Computed properties of Ba2SiAl (R3m)

Ba2SiAl was derived from Ba2GaAl (R3m) by replacing Ga by Si.

We optimised the atoms and lattice with plane-wave PBEsol in our DFT code, keeping the symmetry. For comparison we relaxed it with the hybrid HSE06 (our DFT code).

Computing times, on virtual CPUs of a shared AMD EPYC server
Method | k-points | One run
PBEsol (our DFT code) | 10×10×10 | 43 s on 1 CPU
r2SCAN (our DFT code) | 10×10×10 | 68 s on 1 CPU
HSE06 (our DFT code) | 8×8×8 | 43 s on 6 CPUs
HISS (our DFT code) | 8×8×8 | 37 s on 6 CPUs
One run is the wall time to compute the 4-atom cell from scratch, at fixed geometry with those k-points, plus any analysis of its bands, orbitals and charges, which differs between methods.

The plasma energy is the unscreened one, from the bands' slopes on the Fermi surface, which was sampled on a fine grid of its own, and not on the k-mesh. It is not the plasmon's energy, which is shifted by transitions between bands. Among metals that have been measured, Drude fits to optical data mostly come within 10% of such values for simple and noble metals. They are up to about 40% lower for transition metals and their compounds, and lower still for strongly correlated ones. The mean over directions is a root mean square, and can be far from the value in any one direction: here the values in the basal plane and along c differ by a factor of up to 1.7. The product ρλ of resistivity and mean free path follows from the Fermi surface alone, which was sampled on a fine grid of its own, and not on the k-mesh. It assumes one mean free path λ for all electrons, and gives neither ρ nor λ by itself. The smaller it is, the less resistivity a thin film's or wire's surfaces add. As a guide to real films it is rough: among metals that have been measured, fits to resistivity against thickness match it for some, and are larger for most, at times tenfold. The mean over directions is a harmonic one, and can be far from the value in any one direction: here the values in the basal plane and along c differ by a factor of up to 2.5. HSE06 tends to make a metal's bands too wide and its moments too large, so a GGA is often nearer to measurement. A review of the runs doubts the volume per atom from HSE06 (our DFT code) and HISS (our DFT code), as the cell's symmetry or starting geometry may have kept it from a lower structure.

The crystal is trigonal (R3m). Its primitive cell in extended XYZ format, in Å:
4
Lattice="4.2734 0 0 -2.1367 -3.7009 0 0 2.4673 -9.0858" pbc="T T T"
Al 2.137 -1.234 -2.419
Si 0 -2.467 -2.391
Ba 2.137 -1.234 -9.073
Ba 0 0 -4.825

At 0 K, PBEsol finds an imaginary vibration in a supercell of 256 atoms, which may only come from too few k-points.

Formation energy (eV/atom): PBEsol gives −0.338, HSE06 gives −0.340
Volume per atom (Å³): PBEsol gives 35.92, HSE06 gives 37.67
Drude plasma energy (mean over directions), in eV: PBEsol gives 3.50
Resistivity times mean free path, ρλ (mean over directions), in 10⁻¹⁶ Ω m²: PBEsol gives 16.8

It has no band gap in PBEsol. It has none in HSE06 or HISS either. Local-orbital PBEsol in the program CP2K has no result, as it failed a test of convergence.